Pd2Cu7Al2Sn (Imm2)

This crystal was built from Ni2Cu7Sn3 (Imm2; itself made from Cu3Sn by substitution) by replacing Ni by Pd, then replacing 66.7% of the Sn by Al in an ordered pattern.

How was it computed?
Our DFT code relaxed the cell in PBEsol, with our DFT code's soft PAW datasets, plane waves to 420 eV, Gaussian smearing of 0.1 eV. That geometry also served for the hybrid HSE06 (our DFT code). A copy was also relaxed with the machine-learned potential PET-OMat-S.

Computing times, on virtual CPUs of a shared AMD EPYC server
Method | k-points | One run
PBEsol (our DFT code) | 8×8×8 | 3.1 min on 1 CPU
r2SCAN (VASP) | 8×8×8 | not given
HSE06 (our DFT code) | 8×8×8 | 2.1 min on 16 CPUs
PET-OMat-S | n/a | under 1 s on 1 CPU
One run is the wall time to compute the 12-atom cell from scratch, at fixed geometry with those k-points, plus any analysis of its bands, orbitals and charges, which differs between methods.

HSE06 tends to make a metal's bands too wide and its moments too large, so a GGA is often nearer to measurement. The density of states is a broadened average over interpolated bands, and can be 20% or more from the value at the Fermi level itself.

Where are the atoms?
Orthorhombic, Imm2 (No. 44), with a = 3.738 Å, b = 11.418 Å, c = 7.368 Å
Pd 4d (0, 0.1688, 0.743)
Cu 2a (0, 0, 0.493), 2b (0, 1/2, 0.230), 2b (1/2, 0, 0.265), 4d (0, 0.3313, 0.503), 4d (0, 0.1645, 0.259)
Sn 2a (0, 0, 0.000)
Al 4d (0, 0.3305, 0.001)

What does the calculation predict?
Property | Method and value
Formation energy (eV/atom) | PBEsol gives −0.267, PET-OMat-S gives −0.256
Volume per atom (Å³) | PBEsol gives 13.10, PET-OMat-S gives 13.64
Bulk modulus (GPa) | PET-OMat-S gives 128
Density of states within 0.4 eV of E_F (states/eV per atom) | PBEsol gives 0.34, HSE06 gives 0.26

It has no band gap in PBEsol. It has none in HSE06 either.

What is known of its stability?
At 0 K, PET-OMat-S finds no imaginary vibration in a supercell of 24 atoms. Its PBEsol energy of mixing from Pd2Cu7Sn3 and Pd2Cu7Al3 in the Imm2 structure is +7 meV/atom.